Crystal record: Co4Al3Fe (P4/mmm)

Co4Al3Fe was built from CoFe (Pm-3m) by replacing 75% of the Fe by Al in an ordered pattern, then rearranging the Al and Fe atoms into a pattern of space group P4/mmm.

GPAW relaxed the cell in PBE, with GPAW's PBE PAW data sets, plane waves to 650 eV, Gaussian smearing of 0.1 eV. That geometry also served for r2SCAN (VASP). A copy was also relaxed with the machine-learned potential MACE-MPA-0.

Computing times, on virtual CPUs of a shared server
Method | k-points | One run
PBE (GPAW) | 6×6×12 | 2 min on 6 CPUs
r2SCAN (VASP) | 6×6×12 | not given
MACE-MPA-0 | n/a | under 1 s on 1 CPU
One run is the wall time to compute the 8-atom cell from scratch, at fixed geometry with those k-points, plus any analysis of its bands, orbitals and charges, which differs between methods.

The density of states is a broadened average over interpolated bands, and can be 20% or more from the value at the Fermi level itself. The spins were started parallel, and another order may lie lower.

The crystal is tetragonal (P4/mmm). Its primitive cell in POSCAR format:
Co4Al3Fe
1.0
0 0 5.6881
-5.6881 0 0
0 -2.8854 0
Al Fe Co
3 1 4
Direct
0 0 0
0.5 0.5 0
0.5 0 0
0 0.5 0
0.2465 0.2535 0.5
0.7535 0.7465 0.5
0.7535 0.2535 0.5
0.2465 0.7465 0.5

At 0 K, MACE-MPA-0 finds no imaginary vibration in a supercell of 16 atoms.

Formation energy (eV/atom): PBE gives −0.438, MACE-MPA-0 gives −0.449
Spin moment per atom (μB): PBE gives 0.66, r2SCAN gives 0.73
Volume per atom (Å³): PBE gives 11.67, MACE-MPA-0 gives 11.66
Bulk modulus (GPa): MACE-MPA-0 gives 181
Density of states at E_F (states/eV per atom): PBE gives 0.39, r2SCAN gives 0.39

It has no band gap in PBE, and the states at the Fermi level are mainly Co d. The force field EAM disagrees on the bulk modulus, giving 125 GPa.